Relaxed structures: HAlTeO5

In HAlTeO5, a fraction x of the Te atoms was replaced by Se. Every composition used one cell of 16 atoms with 2 of these sites, and the atoms and the lattice relaxed.

HAlTeO5 (C2/c), relaxed in r2SCAN (VASP):
{"group": "C2/c", "cell": {"a": 7.571, "b": 7.612, "c": 7.35, "beta": 119.62}, "sites": [["Al", "4a", 0, 0, 0], ["H", "4e", 0, 0.1915, 0.25], ["O", "4e", 0, 0.064, 0.25], ["O", "8f", 0.0288, 0.2424, 0.9663], ["O", "8f", 0.2111, 0.4702, 0.3448], ["Te", "4e", 0, 0.3787, 0.75]]}

HAlTeO5 (C2/c), relaxed in SCAN+rVV10 (VASP):
{"group": "C2/c", "cell": {"a": 7.539, "b": 7.521, "c": 7.33, "beta": 119.57}, "sites": [["Al", "4a", 0, 0, 0], ["H", "4e", 0, 0.1935, 0.25], ["O", "4e", 0, 0.0644, 0.25], ["O", "8f", 0.0324, 0.2444, 0.9697], ["O", "8f", 0.2118, 0.4647, 0.3448], ["Te", "4e", 0, 0.3815, 0.75]]}

H2Al2TeSeO10 (C2), relaxed in PBEsol (VASP):
{"group": "C2", "cell": {"a": 7.478, "b": 7.453, "c": 7.254, "beta": 119.21}, "sites": [["Al", "4c", 0.0065, 0.9986, 0.7538], ["H", "2a", 0, 0.1963, 0], ["H", "2b", 0, 0.792, 0.5], ["O", "2a", 0, 0.0643, 0], ["O", "2b", 0, 0.9239, 0.5], ["O", "4c", 0.0099, 0.748, 0.1951], ["O", "4c", 0.0364, 0.2445, 0.7229], ["O", "4c", 0.1953, 0.4802, 0.0947], ["O", "4c", 0.2157, 0.5378, 0.5939], ["Se", "2a", 0, 0.6215, 0], ["Te", "2b", 0, 0.3838, 0.5]]}

H2Al2TeSeO10 (C2), relaxed in SCAN+rVV10 (VASP):
{"group": "C2", "cell": {"a": 7.431, "b": 7.341, "c": 7.222, "beta": 119.22}, "sites": [["Al", "4c", 0.0074, 0.9989, 0.7542], ["H", "2a", 0, 0.197, 0], ["H", "2b", 0, 0.7921, 0.5], ["O", "2a", 0, 0.0646, 0], ["O", "2b", 0, 0.9243, 0.5], ["O", "4c", 0.0098, 0.7458, 0.1947], ["O", "4c", 0.0407, 0.2465, 0.7238], ["O", "4c", 0.1957, 0.4766, 0.0953], ["O", "4c", 0.2171, 0.5406, 0.5934], ["Se", "2a", 0, 0.6183, 0], ["Te", "2b", 0, 0.387, 0.5]]}

H2Al2TeSeO10 (C2), relaxed in HSE06 (VASP):
{"group": "C2", "cell": {"a": 7.479, "b": 7.539, "c": 7.246, "beta": 119.18}, "sites": [["Al", "4c", 0.0056, 0.999, 0.7537], ["H", "2a", 0, 0.1917, 0], ["H", "2b", 0, 0.7976, 0.5], ["O", "2a", 0, 0.0633, 0], ["O", "2b", 0, 0.9258, 0.5], ["O", "4c", 0.0066, 0.7511, 0.1897], ["O", "4c", 0.0256, 0.2415, 0.7143], ["O", "4c", 0.1946, 0.491, 0.0951], ["O", "4c", 0.2142, 0.5259, 0.5964], ["Se", "2a", 0, 0.6263, 0], ["Te", "2b", 0, 0.3785, 0.5]]}

HAlSeO5 (C2/c), relaxed in r2SCAN (VASP):
{"group": "C2/c", "cell": {"a": 7.349, "b": 7.291, "c": 7.162, "beta": 119.33}, "sites": [["Al", "4a", 0, 0, 0], ["H", "4e", 0, 0.2084, 0.25], ["O", "4e", 0, 0.0753, 0.25], ["O", "8f", 0.0137, 0.2518, 0.9461], ["O", "8f", 0.1994, 0.4797, 0.344], ["Se", "4e", 0, 0.3801, 0.75]]}
